Relaxed structures: Cu5Si

A uniaxial stress strained Cu5Si along [11-20]. Positive strain is tensile. The atoms and the rest of the lattice relaxed, so that the only stress is the imposed one.

Cu5Si (P-62m), relaxed in optB88-vdW (VASP):
{"group": "P-62m", "cell": {"a": 4.466, "c": 4.19}, "sites": [["Cu", "2c", "1/3", "2/3", 0], ["Cu", "3g", 0, 0.3276, 0.5], ["Si", "1a", 0, 0, 0]]}

Cu5Si (P-62m), relaxed in HISS (our DFT code):
{"group": "P-62m", "cell": {"a": 4.434, "c": 4.181}, "sites": [["Cu", "2c", "1/3", "2/3", 0], ["Cu", "3g", 0, 0.3236, 0.5], ["Si", "1a", 0, 0, 0]]}

Cu5Si (P-62m), relaxed in HSE06 (our DFT code):
{"group": "P-62m", "cell": {"a": 4.446, "c": 4.191}, "sites": [["Cu", "2c", "1/3", "2/3", 0], ["Cu", "3g", 0, 0.3245, 0.5], ["Si", "1a", 0, 0, 0]]}

Cu5Si (P-62m), -1% uniaxial strain along [11-20], relaxed in r2SCAN (our DFT code):
{"group": "Amm2", "cell": {"a": 4.135, "b": 7.658, "c": 4.352}, "sites": [["Cu", "2b", 0.5, 0, 0.33], ["Cu", "4d", 0, 0.1663, 0.4975], ["Cu", "4e", 0.5, 0.1636, 0.8389], ["Si", "2a", 0, 0, 0.9971]]}

Cu5Si (P-62m), -1% uniaxial strain along [11-20], relaxed in PBEsol (our DFT code):
{"group": "Amm2", "cell": {"a": 4.118, "b": 7.638, "c": 4.343}, "sites": [["Cu", "2b", 0.5, 0, 0.3304], ["Cu", "4d", 0, 0.1663, 0.498], ["Cu", "4e", 0.5, 0.164, 0.8381], ["Si", "2a", 0, 0, 0.9975]]}

Cu5Si (P-62m), -1% uniaxial strain along [11-20], relaxed in mBEEF (VASP):
{"group": "Amm2", "cell": {"a": 4.14, "b": 7.638, "c": 4.337}, "sites": [["Cu", "2b", 0.5, 0, 0.3331], ["Cu", "4d", 0, 0.1658, 0.4947], ["Cu", "4e", 0.5, 0.1637, 0.8419], ["Si", "2a", 0, 0, 0.9937]]}

Cu5Si (P-62m), -1% uniaxial strain along [11-20], relaxed in HISS (our DFT code):
{"group": "Amm2", "cell": {"a": 4.183, "b": 7.745, "c": 4.39}, "sites": [["Cu", "2b", 0.5, 0, 0.329], ["Cu", "4d", 0, 0.1663, 0.4955], ["Cu", "4e", 0.5, 0.1616, 0.8427], ["Si", "2a", 0, 0, 0.9947]]}

Cu5Si (P-62m), -1% uniaxial strain along [11-20], relaxed in HSE06 (our DFT code):
{"group": "Amm2", "cell": {"a": 4.193, "b": 7.763, "c": 4.402}, "sites": [["Cu", "2b", 0.5, 0, 0.3291], ["Cu", "4d", 0, 0.1662, 0.4961], ["Cu", "4e", 0.5, 0.1621, 0.8416], ["Si", "2a", 0, 0, 0.9957]]}

Cu5Si (P-62m), -2% uniaxial strain along [11-20], relaxed in r2SCAN (our DFT code):
{"group": "Amm2", "cell": {"a": 4.14, "b": 7.721, "c": 4.308}, "sites": [["Cu", "2b", 0.5, 0, 0.3345], ["Cu", "4d", 0, 0.1659, 0.4933], ["Cu", "4e", 0.5, 0.1634, 0.8433], ["Si", "2a", 0, 0, 0.9923]]}

Cu5Si (P-62m), -2% uniaxial strain along [11-20], relaxed in PBEsol (our DFT code):
{"group": "Amm2", "cell": {"a": 4.125, "b": 7.692, "c": 4.299}, "sites": [["Cu", "2b", 0.5, 0, 0.3339], ["Cu", "4d", 0, 0.1659, 0.4947], ["Cu", "4e", 0.5, 0.1639, 0.8415], ["Si", "2a", 0, 0, 0.9938]]}

Cu5Si (P-62m), -2% uniaxial strain along [11-20], relaxed in mBEEF (VASP):
{"group": "Amm2", "cell": {"a": 4.155, "b": 7.673, "c": 4.293}, "sites": [["Cu", "2b", 0.5, 0, 0.3344], ["Cu", "4d", 0, 0.1655, 0.4936], ["Cu", "4e", 0.5, 0.1638, 0.843], ["Si", "2a", 0, 0, 0.9925]]}

Cu5Si (P-62m), -2% uniaxial strain along [11-20], relaxed in HISS (our DFT code):
{"group": "Amm2", "cell": {"a": 4.179, "b": 7.837, "c": 4.345}, "sites": [["Cu", "2b", 0.5, 0, 0.3365], ["Cu", "4d", 0, 0.1659, 0.4892], ["Cu", "4e", 0.5, 0.1615, 0.8488], ["Si", "2a", 0, 0, 0.9877]]}

Cu5Si (P-62m), -2% uniaxial strain along [11-20], relaxed in HSE06 (our DFT code):
{"group": "Amm2", "cell": {"a": 4.187, "b": 7.862, "c": 4.358}, "sites": [["Cu", "2b", 0.5, 0, 0.3367], ["Cu", "4d", 0, 0.1658, 0.4895], ["Cu", "4e", 0.5, 0.162, 0.8481], ["Si", "2a", 0, 0, 0.9881]]}

Cu5Si (P-62m), -3% uniaxial strain along [11-20], relaxed in r2SCAN (our DFT code):
{"group": "Amm2", "cell": {"a": 4.141, "b": 7.79, "c": 4.264}, "sites": [["Cu", "2b", 0.5, 0, 0.3389], ["Cu", "4d", 0, 0.1655, 0.4893], ["Cu", "4e", 0.5, 0.1633, 0.8473], ["Si", "2a", 0, 0, 0.988]]}

Cu5Si (P-62m), -3% uniaxial strain along [11-20], relaxed in PBEsol (our DFT code):
{"group": "Amm2", "cell": {"a": 4.128, "b": 7.76, "c": 4.255}, "sites": [["Cu", "2b", 0.5, 0, 0.3383], ["Cu", "4d", 0, 0.1654, 0.4906], ["Cu", "4e", 0.5, 0.1638, 0.8455], ["Si", "2a", 0, 0, 0.9894]]}

Cu5Si (P-62m), -3% uniaxial strain along [11-20], relaxed in optB88-vdW (VASP):
{"group": "Amm2", "cell": {"a": 4.21, "b": 7.903, "c": 4.332}, "sites": [["Cu", "2b", 0.5, 0, 0.3383], ["Cu", "4d", 0, 0.1653, 0.4904], ["Cu", "4e", 0.5, 0.1638, 0.8462], ["Si", "2a", 0, 0, 0.9885]]}

Cu5Si (P-62m), -3% uniaxial strain along [11-20], relaxed in mBEEF (VASP):
{"group": "Amm2", "cell": {"a": 4.158, "b": 7.725, "c": 4.25}, "sites": [["Cu", "2b", 0.5, 0, 0.3364], ["Cu", "4d", 0, 0.1654, 0.4915], ["Cu", "4e", 0.5, 0.1637, 0.8449], ["Si", "2a", 0, 0, 0.9907]]}

Cu5Si (P-62m), -3% uniaxial strain along [11-20], relaxed in HISS (our DFT code):
{"group": "Amm2", "cell": {"a": 4.175, "b": 7.91, "c": 4.301}, "sites": [["Cu", "2b", 0.5, 0, 0.3413], ["Cu", "4d", 0, 0.1653, 0.485], ["Cu", "4e", 0.5, 0.1614, 0.8527], ["Si", "2a", 0, 0, 0.9834]]}

Cu5Si (P-62m), -3% uniaxial strain along [11-20], relaxed in HSE06 (our DFT code):
{"group": "Amm2", "cell": {"a": 4.184, "b": 7.929, "c": 4.313}, "sites": [["Cu", "2b", 0.5, 0, 0.3407], ["Cu", "4d", 0, 0.1653, 0.4861], ["Cu", "4e", 0.5, 0.162, 0.8512], ["Si", "2a", 0, 0, 0.9846]]}

Cu5Si (P-62m), -3% uniaxial strain along [11-20], other dimensions held, relaxed in r2SCAN (our DFT code):
{"group": "Amm2", "cell": {"a": 4.127, "b": 7.614, "c": 4.264}, "sites": [["Cu", "2b", 0.5, 0, 0.3344], ["Cu", "4d", 0, 0.1661, 0.4939], ["Cu", "4e", 0.5, 0.1638, 0.8422], ["Si", "2a", 0, 0, 0.9933]]}

Cu5Si (P-62m), -3% uniaxial strain along [11-20], other dimensions held, relaxed in PBEsol (our DFT code):
{"group": "Amm2", "cell": {"a": 4.11, "b": 7.598, "c": 4.255}, "sites": [["Cu", "2b", 0.5, 0, 0.3341], ["Cu", "4d", 0, 0.166, 0.4949], ["Cu", "4e", 0.5, 0.1642, 0.8409], ["Si", "2a", 0, 0, 0.9942]]}

Cu5Si (P-62m), -3% uniaxial strain along [11-20], other dimensions held, relaxed in mBEEF (VASP):
{"group": "Amm2", "cell": {"a": 4.123, "b": 7.588, "c": 4.25}, "sites": [["Cu", "2b", 0.5, 0, 0.3352], ["Cu", "4d", 0, 0.1661, 0.4933], ["Cu", "4e", 0.5, 0.1639, 0.843], ["Si", "2a", 0, 0, 0.9923]]}

Cu5Si (P-62m), -3% uniaxial strain along [11-20], other dimensions held, relaxed in HISS (our DFT code):
{"group": "Amm2", "cell": {"a": 4.181, "b": 7.68, "c": 4.301}, "sites": [["Cu", "2b", 0.5, 0, 0.3358], ["Cu", "4d", 0, 0.1662, 0.4905], ["Cu", "4e", 0.5, 0.1623, 0.8467], ["Si", "2a", 0, 0, 0.9897]]}

Cu5Si (P-62m), -3% uniaxial strain along [11-20], other dimensions held, relaxed in HSE06 (our DFT code):
{"group": "Amm2", "cell": {"a": 4.191, "b": 7.701, "c": 4.313}, "sites": [["Cu", "2b", 0.5, 0, 0.3358], ["Cu", "4d", 0, 0.1661, 0.491], ["Cu", "4e", 0.5, 0.1627, 0.846], ["Si", "2a", 0, 0, 0.9902]]}
